Relaxed structures: PdTe2

In PdTe2, one Te atom in 18 was replaced by B or N. All runs used one cell of 27 atoms, in which the atoms and the lattice relaxed.

PdTe2 (P-3m1), relaxed in r2SCAN+D3(BJ):
{"group": "P-3m1", "cell": {"a": 4.046, "c": 5.118}, "sites": [["Pd", "1a", 0, 0, 0], ["Te", "2d", "1/3", "2/3", 0.7312]]}

B substituting for Te in PdTe2 (P-3m1), 1 in 18, relaxed in r2SCAN:
{"group": "R3m", "cell": {"a": 12.091, "c": 15.804}, "sites": [["B", "3a", 0, 0, 0.9106], ["Pd", "9b", 0.1009, 0.2017, 0.8898], ["Pd", "9b", 0.109, 0.5545, 0.2246], ["Pd", "9b", 0.1097, 0.5548, 0.8946], ["Te", "3a", 0, 0, 0.3112], ["Te", "3a", 0, 0, 0.644], ["Te", "9b", 0.2208, 0.4416, 0.1383], ["Te", "9b", 0.2218, 0.4436, 0.4663], ["Te", "9b", 0.2221, 0.111, 0.1384], ["Te", "18c", 0, 0.3233, 0.9797]]}

B substituting for Te in PdTe2 (P-3m1), 1 in 18, relaxed in PBEsol:
{"group": "R3m", "cell": {"a": 12.004, "c": 15.306}, "sites": [["B", "3a", 0, 0, 0.9111], ["Pd", "9b", 0.1009, 0.2017, 0.8903], ["Pd", "9b", 0.1091, 0.5546, 0.8954], ["Pd", "9b", 0.1092, 0.5546, 0.2237], ["Te", "3a", 0, 0, 0.3139], ["Te", "3a", 0, 0, 0.6449], ["Te", "9b", 0.2205, 0.4411, 0.1356], ["Te", "9b", 0.221, 0.4421, 0.8052], ["Te", "9b", 0.2214, 0.4429, 0.4634], ["Te", "18c", 0.0101, 0.3431, 0.6482]]}

B substituting for Te in PdTe2 (P-3m1), 1 in 18, relaxed in r2SCAN+D3(BJ):
{"group": "R3m", "cell": {"a": 12.027, "c": 15.486}, "sites": [["B", "3a", 0, 0, 0.9129], ["Pd", "9b", 0.1009, 0.2018, 0.8904], ["Pd", "9b", 0.1091, 0.5545, 0.2242], ["Pd", "9b", 0.1092, 0.5546, 0.8948], ["Te", "3a", 0, 0, 0.3129], ["Te", "3a", 0, 0, 0.6456], ["Te", "9b", 0.2206, 0.4411, 0.1358], ["Te", "9b", 0.2218, 0.4436, 0.4645], ["Te", "9b", 0.222, 0.111, 0.1364], ["Te", "18c", 0.0102, 0.3434, 0.6484]]}

B substituting for Te in PdTe2 (P-3m1), 1 in 18, relaxed in HSE06:
{"group": "R3m", "cell": {"a": 12.058, "c": 15.541}, "sites": [["B", "3a", 0, 0, 0.9081], ["Pd", "9b", 0.1015, 0.203, 0.8889], ["Pd", "9b", 0.1087, 0.5544, 0.2247], ["Pd", "9b", 0.1095, 0.5547, 0.8952], ["Te", "3a", 0, 0, 0.311], ["Te", "3a", 0, 0, 0.6436], ["Te", "9b", 0.2206, 0.4413, 0.1387], ["Te", "9b", 0.2218, 0.4437, 0.4665], ["Te", "9b", 0.2222, 0.4444, 0.8054], ["Te", "18c", 0.0003, 0.323, 0.9798]]}

B substituting for Te in PdTe2 (P-3m1), 1 in 18, relaxed in HISS:
{"group": "R3m", "cell": {"a": 12.028, "c": 15.64}, "sites": [["B", "3a", 0, 0, 0.9071], ["Pd", "9b", 0.1023, 0.2045, 0.8887], ["Pd", "9b", 0.1086, 0.5543, 0.2251], ["Pd", "9b", 0.1097, 0.5548, 0.8949], ["Te", "3a", 0, 0, 0.3093], ["Te", "3a", 0, 0, 0.6429], ["Te", "9b", 0.2204, 0.1102, 0.1386], ["Te", "9b", 0.2207, 0.4414, 0.14], ["Te", "9b", 0.2222, 0.1111, 0.8019], ["Te", "18c", 0.0005, 0.3233, 0.9789]]}

N substituting for Te in PdTe2 (P-3m1), 1 in 18, relaxed in r2SCAN:
{"group": "R3m", "cell": {"a": 12.012, "c": 15.848}, "sites": [["N", "3a", 0, 0, 0.9297], ["Pd", "9b", 0.0974, 0.1947, 0.8873], ["Pd", "9b", 0.1089, 0.5544, 0.8957], ["Pd", "9b", 0.1091, 0.5545, 0.222], ["Te", "3a", 0, 0, 0.3137], ["Te", "3a", 0, 0, 0.6414], ["Te", "9b", 0.2169, 0.4339, 0.8111], ["Te", "9b", 0.2205, 0.4411, 0.4593], ["Te", "9b", 0.2207, 0.4413, 0.1364], ["Te", "18c", 0.0109, 0.3426, 0.6467]]}

N substituting for Te in PdTe2 (P-3m1), 1 in 18, relaxed in PBEsol:
{"group": "R3m", "cell": {"a": 11.925, "c": 15.412}, "sites": [["N", "3a", 0, 0, 0.9296], ["Pd", "9b", 0.097, 0.194, 0.8888], ["Pd", "9b", 0.1088, 0.5544, 0.8956], ["Pd", "9b", 0.1093, 0.5547, 0.2213], ["Te", "3a", 0, 0, 0.315], ["Te", "3a", 0, 0, 0.642], ["Te", "9b", 0.2156, 0.4312, 0.8108], ["Te", "9b", 0.2201, 0.4401, 0.4575], ["Te", "9b", 0.2204, 0.4407, 0.134], ["Te", "18c", 0.0105, 0.3421, 0.6482]]}

N substituting for Te in PdTe2 (P-3m1), 1 in 18, relaxed in r2SCAN+D3(BJ):
{"group": "R3m", "cell": {"a": 11.947, "c": 15.561}, "sites": [["N", "3a", 0, 0, 0.9335], ["Pd", "9b", 0.0976, 0.1952, 0.8882], ["Pd", "9b", 0.1088, 0.5544, 0.8953], ["Pd", "9b", 0.109, 0.5545, 0.2217], ["Te", "3a", 0, 0, 0.3146], ["Te", "3a", 0, 0, 0.6423], ["Te", "9b", 0.2171, 0.4342, 0.8085], ["Te", "9b", 0.2205, 0.441, 0.1343], ["Te", "9b", 0.2208, 0.4417, 0.4585], ["Te", "18c", 0.0107, 0.3427, 0.6483]]}

N substituting for Te in PdTe2 (P-3m1), 1 in 18, relaxed in HSE06:
{"group": "R3m", "cell": {"a": 11.974, "c": 15.608}, "sites": [["N", "3a", 0, 0, 0.931], ["Pd", "9b", 0.0973, 0.1947, 0.8869], ["Pd", "9b", 0.1088, 0.5544, 0.8958], ["Pd", "9b", 0.1089, 0.5545, 0.2219], ["Te", "3a", 0, 0, 0.3132], ["Te", "3a", 0, 0, 0.6409], ["Te", "9b", 0.2162, 0.4323, 0.8111], ["Te", "9b", 0.2206, 0.4412, 0.1368], ["Te", "9b", 0.2209, 0.4417, 0.4598], ["Te", "18c", 0.0115, 0.3433, 0.6463]]}

N substituting for Te in PdTe2 (P-3m1), 1 in 18, relaxed in HISS:
{"group": "R3m", "cell": {"a": 11.944, "c": 15.705}, "sites": [["N", "3a", 0, 0, 0.9301], ["Pd", "9b", 0.0975, 0.195, 0.8863], ["Pd", "9b", 0.1088, 0.5544, 0.8957], ["Pd", "9b", 0.1089, 0.5545, 0.2223], ["Te", "3a", 0, 0, 0.3117], ["Te", "3a", 0, 0, 0.6406], ["Te", "9b", 0.2166, 0.4331, 0.8117], ["Te", "9b", 0.2207, 0.4414, 0.1386], ["Te", "9b", 0.2211, 0.4422, 0.4613], ["Te", "18c", 0.0119, 0.3436, 0.645]]}
